Relaxed structures: Ta4WC5

Films of Ta4WC5 with (100) faces were cut to different thicknesses. Each has the bulk's composition, and bare surfaces. Indices refer to the conventional cell of the ordered crystal (C2/m). On the cubic axes of the simpler crystal in which Ta and W aren't told apart, (100) is of the type {211}. The in-plane lattice was held at the bulk's, and all atoms relaxed.

Ta4WC5 (C2/m), relaxed in r2SCAN:
{"group": "C2/m", "cell": {"a": 10.431, "b": 3.14, "c": 7.695, "beta": 119.54}, "sites": [["C", "2d", 0, 0.5, 0.5], ["C", "4i", 0.0996, 0, 0.8992], ["C", "4i", 0.2009, 0.5, 0.3001], ["Ta", "4i", 0.098, 0, 0.3929], ["Ta", "4i", 0.2048, 0.5, 0.8025], ["W", "2b", 0, 0.5, 0]]}

The (100) surface of Ta4WC5 (C2/m), 4.5 Å film, relaxed in r2SCAN:
10
Lattice="7.6954 0 0 0 3.1407 0 0 0 16.6566" pbc="T T F"
C 3.809 0 6.653
Ta 0.021 0 6.789
Ta 4.983 1.57 7.257
C 1.247 1.57 7.47
W 2.568 0 8.328
C 6.416 0 8.328
C 3.889 1.57 9.186
Ta 0.153 1.57 9.4
Ta 5.116 0 9.867
C 1.327 0 10.004

The (100) surface of Ta4WC5 (C2/m), 4.5 Å film, relaxed in PBEsol:
10
Lattice="7.6554 0 0 0 3.1247 0 0 0 16.6566" pbc="T T F"
C 3.79 0 6.66
Ta 0.026 0 6.78
Ta 4.977 1.562 7.291
C 1.254 1.562 7.459
W 2.555 0 8.328
C 6.383 0 8.328
C 3.856 1.562 9.197
Ta 0.133 1.562 9.366
Ta 5.084 0 9.876
C 1.319 0 9.997

The (100) surface of Ta4WC5 (C2/m), 9.0 Å film, relaxed in r2SCAN:
20
Lattice="7.6954 0 0 0 3.1407 0 0 0 21.1689" pbc="T T F"
Ta 0.032 0 6.745
C 3.855 0 6.669
C 1.273 1.57 7.344
Ta 4.992 1.57 7.388
W 2.562 0 8.181
C 6.418 0 8.312
C 3.845 1.57 9.178
Ta 0.019 1.57 9.291
C 1.33 0 10.115
Ta 5.202 0 10.115
Ta 2.503 1.57 11.054
C 6.375 1.57 11.054
Ta 7.686 0 11.878
C 3.86 0 11.991
C 1.287 1.57 12.857
W 5.143 1.57 12.988
Ta 2.713 0 13.781
C 6.431 0 13.825
Ta 7.672 1.57 14.424
C 3.849 1.57 14.5

The (100) surface of Ta4WC5 (C2/m), 9.0 Å film, relaxed in PBEsol:
20
Lattice="7.6554 0 0 0 3.1247 0 0 0 21.1689" pbc="T T F"
C 3.831 0 6.682
Ta 0.036 0 6.752
C 1.271 1.562 7.352
Ta 4.975 1.562 7.419
W 2.544 0 8.212
C 6.381 0 8.319
C 3.819 1.562 9.189
Ta 0.012 1.562 9.287
C 1.317 0 10.116
Ta 5.162 0 10.12
Ta 2.502 1.562 11.048
C 6.348 1.562 11.053
Ta 7.653 0 11.882
C 3.846 0 11.98
C 1.283 1.562 12.85
W 5.121 1.562 12.957
Ta 2.69 0 13.75
C 6.393 0 13.817
Ta 7.629 1.562 14.417
C 3.833 1.562 14.487

The (100) surface of Ta4WC5 (C2/m), 13.5 Å film, relaxed in r2SCAN:
30
Lattice="7.6954 0 0 0 3.1407 0 0 0 25.6812" pbc="T T F"
Ta 0.024 0 6.74
C 3.844 0 6.665
C 1.262 1.57 7.347
Ta 4.978 1.57 7.384
W 2.54 0 8.178
C 6.42 0 8.295
C 3.844 1.57 9.172
Ta 0.002 1.57 9.311
C 1.309 0 10.122
Ta 5.187 0 10.114
Ta 2.546 1.57 10.981
C 6.39 1.57 11.055
C 3.859 0 11.921
Ta 7.66 0 11.953
C 1.289 1.57 12.841
W 5.136 1.57 12.841
Ta 2.613 0 13.728
C 6.414 0 13.76
C 3.883 1.57 14.627
Ta 0.031 1.57 14.7
C 1.268 0 15.56
Ta 5.086 0 15.568
Ta 2.575 1.57 16.37
C 6.429 1.57 16.51
C 3.853 0 17.386
W 0.038 0 17.503
C 1.316 1.57 18.334
Ta 5.295 1.57 18.297
Ta 2.553 0 18.942
C 6.429 0 19.016

The (100) surface of Ta4WC5 (C2/m), 13.5 Å film, relaxed in PBEsol:
30
Lattice="7.6554 0 0 0 3.1247 0 0 0 25.6812" pbc="T T F"
C 3.821 0 6.689
Ta 0.033 0 6.756
C 1.265 1.562 7.366
Ta 4.965 1.562 7.422
W 2.528 0 8.221
C 6.386 0 8.311
C 3.82 1.562 9.191
Ta 7.653 1.562 9.315
C 1.301 0 10.131
Ta 5.149 0 10.123
Ta 2.538 1.562 11.007
C 6.358 1.562 11.061
C 3.846 0 11.93
Ta 7.632 0 11.954
C 1.282 1.562 12.841
W 5.11 1.562 12.841
Ta 2.588 0 13.727
C 6.374 0 13.751
C 3.862 1.562 14.62
Ta 0.026 1.562 14.675
C 1.263 0 15.551
Ta 5.07 0 15.558
Ta 2.566 1.562 16.366
C 6.4 1.562 16.49
C 3.834 0 17.371
W 0.036 0 17.46
C 1.3 1.562 18.315
Ta 5.255 1.562 18.26
Ta 2.532 0 18.925
C 6.399 0 18.992

The (100) surface of Ta4WC5 (C2/m), 18.0 Å film, relaxed in r2SCAN:
40
Lattice="7.6954 0 0 0 3.1407 0 0 0 30.1935" pbc="T T F"
C 3.863 0 6.645
Ta 0.052 0 6.726
C 1.294 1.57 7.317
Ta 4.994 1.57 7.37
W 2.553 0 8.172
C 6.429 0 8.278
C 3.868 1.57 9.152
Ta 0.033 1.57 9.266
C 1.323 0 10.124
Ta 5.227 0 10.085
Ta 2.58 1.57 10.95
C 6.403 1.57 11.039
C 3.864 0 11.91
Ta 7.662 0 11.945
C 1.307 1.57 12.816
W 5.122 1.57 12.865
Ta 2.618 0 13.738
C 6.442 0 13.73
Ta 0.011 1.57 14.72
C 3.85 1.57 14.66
C 1.296 0 15.534
Ta 5.134 0 15.473
Ta 2.528 1.57 16.456
C 6.4 1.57 16.463
W 0.024 0 17.329
C 3.839 0 17.378
Ta 5.179 1.57 18.249
C 1.282 1.57 18.283
Ta 2.566 0 19.244
C 6.439 0 19.154
C 3.822 1.57 20.07
Ta 7.615 1.57 20.108
Ta 5.113 0 20.927
C 1.278 0 21.042
C 6.412 1.57 21.915
W 2.593 1.57 22.021
Ta 0.152 0 22.824
C 3.852 0 22.877
C 1.283 1.57 23.548
Ta 5.094 1.57 23.467

The (100) surface of Ta4WC5 (C2/m), 18.0 Å film, relaxed in PBEsol:
40
Lattice="7.6554 0 0 0 3.1247 0 0 0 30.1935" pbc="T T F"
C 3.833 0 6.684
Ta 0.052 0 6.762
C 1.286 1.562 7.358
Ta 4.971 1.562 7.423
W 2.536 0 8.233
C 6.39 0 8.308
C 3.837 1.562 9.187
Ta 0.017 1.562 9.298
C 1.308 0 10.144
Ta 5.173 0 10.116
Ta 2.562 1.562 10.989
C 6.362 1.562 11.061
C 3.844 0 11.936
Ta 7.63 0 11.955
C 1.295 1.562 12.829
W 5.099 1.562 12.869
C 6.395 0 13.735
Ta 2.584 0 13.754
Ta 0.007 1.562 14.696
C 3.839 1.562 14.651
C 1.28 0 15.543
Ta 5.112 0 15.498
Ta 2.535 1.562 16.44
C 6.38 1.562 16.459
W 0.02 0 17.325
C 3.824 0 17.365
Ta 5.144 1.562 18.238
C 1.275 1.562 18.257
C 6.413 0 19.132
Ta 2.557 0 19.205
C 3.811 1.562 20.049
Ta 7.601 1.562 20.077
Ta 5.102 0 20.895
C 1.282 0 21.007
C 6.384 1.562 21.885
W 2.583 1.562 21.96
Ta 0.148 0 22.77
C 3.833 0 22.836
Ta 5.067 1.562 23.432
C 1.286 1.562 23.509
